Crystal record: Rb2SrPb2Se4 (C2/m)

Rb2SrPb2Se4 was built from Cs2SrPb2Se4 (C2/m) by replacing Cs by Rb.

How was it computed?
We optimised the atoms and lattice with plane-wave r2SCAN in our DFT code, keeping the symmetry. For comparison we relaxed it with the hybrid HSE06 (our DFT code), PBEsol (our DFT code) and the machine-learned potential SevenNet-l3i5.

Computing times, on virtual CPUs of a shared AMD EPYC server
Method | k-points | One run
r2SCAN (our DFT code) | 6×3×6 | 1.7 min on 1 CPU
PBEsol (our DFT code) | 6×3×6 | 72 s on 1 CPU
r2SCAN+rVV10 (our DFT code) | 6×3×6 | 85 s on 2 CPUs
TASK (GPAW) | 6×3×6 | not given
HSE06 (our DFT code) | 4×2×4 | 1.8 min on 2 CPUs
r2SCAN0 (VASP) | 3×2×3 | not given
SevenNet-l3i5 | n/a | under 1 s on 1 CPU
One run is the wall time to compute the 9-atom cell from scratch, at fixed geometry with those k-points, plus any analysis of its bands, orbitals and charges, which differs between methods. Semilocal runs correct the energies, forces and stresses of HSE06 (our DFT code) for a coarse k-mesh, and a single run's time leaves them out.

Spin-orbit coupling is left out of the properties listed below, though the crystal holds Pb. The HSE06 k-mesh is coarse, which can put its gap about 0.05 eV off.

Where are the atoms?
Monoclinic, C2/m (No. 12), with a = 18.640 Å, b = 4.338 Å, c = 8.831 Å, β = 118.1°
Se 4i (0.1869, 0, 0.250), 4i (0.4671, 0, 0.219)
Sr 2a (0, 0, 0)
Rb 4i (0.1159, 0, 0.546)
Pb 4i (0.6885, 0, 0.043)

What does the calculation predict?
Band gap (eV): r2SCAN gives 1.39, HSE06 gives 1.66, PBEsol gives 1.05
Formation energy (eV/atom): r2SCAN gives −1.258, HSE06 gives −1.158, PBEsol gives −1.036, SevenNet-l3i5 gives −1.073
Volume per atom (Å³): r2SCAN gives 35.00, HSE06 gives 35.51, PBEsol gives 33.59, SevenNet-l3i5 gives 37.19
Bulk modulus (GPa): PBEsol gives 19, SevenNet-l3i5 gives 16
Harmonic-mean electron mass (m_e): r2SCAN gives 0.350, PBEsol gives 0.301
Harmonic-mean hole mass (m_e): r2SCAN gives 1.05, PBEsol gives 0.94

In r2SCAN the gap is nearly direct; the valence edge is mainly Se p. r2SCAN0 typically makes a semiconductor's gap 0.7 eV too wide. The hybrid r2SCAN0 in the program VASP disagrees on the band gap, giving 2.45 eV.

What is known of its stability?
At 0 K, r2SCAN finds no imaginary vibration at the zone centre.